Relaxed structures: MoSSe

One point defect at a time was put into MoSSe: S vacancy; Se vacancy; Mo-on-Se antisite. The perfect cell has 24 atoms. Its lattice was held, and the atoms relaxed.

MoSSe (P-6m2), relaxed in r2SCAN+rVV10 (VASP):
{"group": "P-6m2", "cell": {"a": 3.239, "c": 12.759}, "sites": [["Mo", "1b", 0, 0, 0.5], ["Mo", "1c", "1/3", "2/3", 0], ["S", "2h", "1/3", "2/3", 0.3796], ["Se", "2g", 0, 0, 0.132]]}

A neutral S vacancy in MoSSe (P-6m2), 24-atom cell, relaxed in r2SCAN+rVV10 (VASP):
{"group": "P3m1", "cell": {"a": 6.478, "c": 12.759}, "sites": [["Mo", "1a", 0, 0, 0.0009], ["Mo", "1b", "1/3", "2/3", 0.4997], ["Mo", "3d", 0.3315, 0.1657, 0.4989], ["Mo", "3d", 0.5, 0.0001, 0.0012], ["S", "1a", 0, 0, 0.6157], ["S", "3d", 0.0028, 0.5014, 0.3794], ["S", "3d", 0.503, 0.006, 0.6195], ["Se", "1b", "1/3", "2/3", 0.1331], ["Se", "1b", "1/3", "2/3", 0.8692], ["Se", "3d", 0.3329, 0.1664, 0.1331], ["Se", "3d", 0.3334, 0.1667, 0.869]]}

A neutral Se vacancy in MoSSe (P-6m2), 24-atom cell, relaxed in r2SCAN+rVV10 (VASP):
{"group": "P3m1", "cell": {"a": 6.478, "c": 12.759}, "sites": [["Mo", "1a", 0, 0, 0.4992], ["Mo", "1c", "2/3", "1/3", 0.0015], ["Mo", "3d", 0, 0.5, 0.4987], ["Mo", "3d", 0.1612, 0.3224, 0.0004], ["S", "1c", "2/3", "1/3", 0.3783], ["S", "1c", "2/3", "1/3", 0.6192], ["S", "3d", 0.1663, 0.3327, 0.3785], ["S", "3d", 0.1668, 0.3336, 0.6193], ["Se", "1a", 0, 0, 0.8665], ["Se", "3d", 0.0056, 0.5028, 0.8708], ["Se", "3d", 0.5004, 0.0009, 0.1326]]}

A neutral Se vacancy in MoSSe (P-6m2), 24-atom cell, relaxed in rev-vdW-DF2 (VASP):
{"group": "P3m1", "cell": {"a": 6.465, "c": 12.681}, "sites": [["Mo", "1a", 0, 0, 0.4994], ["Mo", "1c", "2/3", "1/3", 0.0016], ["Mo", "3d", 0, 0.5, 0.499], ["Mo", "3d", 0.1609, 0.3219, 0.0004], ["S", "1c", "2/3", "1/3", 0.3769], ["S", "1c", "2/3", "1/3", 0.6211], ["S", "3d", 0.1663, 0.3326, 0.377], ["S", "3d", 0.1668, 0.3337, 0.6212], ["Se", "1a", 0, 0, 0.8638], ["Se", "3d", 0.0055, 0.5028, 0.8687], ["Se", "3d", 0.5003, 0.0006, 0.1347]]}

A neutral Mo-on-Se antisite in MoSSe (P-6m2), 24-atom cell, spin-polarized, relaxed in r2SCAN+rVV10 (VASP):
{"group": "P3m1", "cell": {"a": 6.478, "c": 12.759}, "sites": [["Mo", "1a", 0, 0, 0.1549], ["Mo", "1a", 0, 0, 0.4972], ["Mo", "1c", "2/3", "1/3", 0.0028], ["Mo", "3d", 0.1628, 0.3257, 0.0021], ["Mo", "3d", 0.5004, 0.0007, 0.495], ["S", "1c", "2/3", "1/3", 0.3749], ["S", "1c", "2/3", "1/3", 0.6158], ["S", "3d", 0.1649, 0.3297, 0.3751], ["S", "3d", 0.1674, 0.3348, 0.6162], ["Se", "1a", 0, 0, 0.8684], ["Se", "3d", 0.5003, 0.0007, 0.8707], ["Se", "3d", 0.502, 0.0041, 0.1362]]}
